Monoclinic Ba2AlSiP from first principles

Ba2AlSiP was modelled from Ba2GaSnP (P21/m) by replacing Ga by Al, then replacing Sn by Si.

How was it computed?
r2SCAN: meta-GGA DFT (VASP), gave the structure
HSE06: hybrid DFT (VASP), at the r2SCAN geometry
PBEsol: plane-wave DFT (VASP), relaxed for itself

Computing times, on virtual CPUs of a shared Intel Xeon server
Method | k-points | One run
r2SCAN (VASP) | 3×5×3 | 8.7 min on 1 CPU
PBEsol (VASP) | 3×5×3 | 4.6 min on 1 CPU
rSCAN (VASP) | 3×5×3 | 9.5 min on 1 CPU
PBE0 (VASP) | 2×3×2 | 89 s on 8 CPUs
HSE06 (VASP) | 2×3×2 | 97 s on 8 CPUs
One run is the wall time to compute the 10-atom cell from scratch, at fixed geometry with those k-points, plus any analysis of its bands, orbitals and charges, which differs between methods.

The formation energy's elemental references include orthorhombic P.

Where are the atoms?
The crystal is monoclinic, P21/m (No. 11), with a = 7.926 Å, b = 4.353 Å, c = 9.912 Å, β = 107.3°. Its sites are P 2e (0.181, 1/4, 0.176); Al 2e (0.483, 1/4, 0.260); Si 2e (0.348, 1/4, 0.702); Ba 2e (0.194, 3/4, 0.408), 2e (0.773, 1/4, 0.045). Al has 1 P at 2.29 and 2 Si at 2.52 Å.

What does the calculation predict?
Property | Method and value
Band gap (eV) | r2SCAN gives 0.38, HSE06 gives 0.68, PBEsol gives 0.13
Formation energy (eV/atom) | r2SCAN gives −0.764, PBEsol gives −0.627
Volume per atom (Å³) | r2SCAN gives 32.64, PBEsol gives 31.30
Bulk modulus (GPa) | r2SCAN gives 31, PBEsol gives 24
Harmonic-mean electron mass (m_e) | r2SCAN gives 0.417
Harmonic-mean hole mass (m_e) | r2SCAN gives 0.31

In r2SCAN the gap is indirect; the valence edge is mainly P p and Si p; the conduction edge is mainly Ba d and Al p. PBE0 typically makes a semiconductor's gap 0.5 eV too wide. The hybrid PBE0 in the program VASP disagrees on the band gap, giving 1.36 eV.

What is known of its stability?
At 0 K, PBEsol finds no imaginary vibration at the zone centre.